Relaxed structures: TiPd2Zn

In TiPd2Zn, every Zn atom was replaced by Ag, Ir or Hg. Each began in the structure of TiPd2Zn, and the atoms and the lattice relaxed within its symmetry.

TiPd2Zn (Fm-3m), unstable to distortion according to a learned potential, relaxed in PBEsol (VASP):
{"group": "Fm-3m", "cell": {"a": 6.137}, "sites": [["Pd", "8c", 0.25, 0.25, 0.25], ["Ti", "4b", 0, 0, 0.5], ["Zn", "4a", 0, 0, 0]]}

TiPd2Hg (Fm-3m), held on the lattice of TiPd2Zn, relaxed in PBEsol (VASP):
{"group": "Fm-3m", "cell": {"a": 6.137}, "sites": [["Hg", "4a", 0, 0, 0], ["Pd", "8c", 0.25, 0.25, 0.25], ["Ti", "4b", 0, 0, 0.5]]}
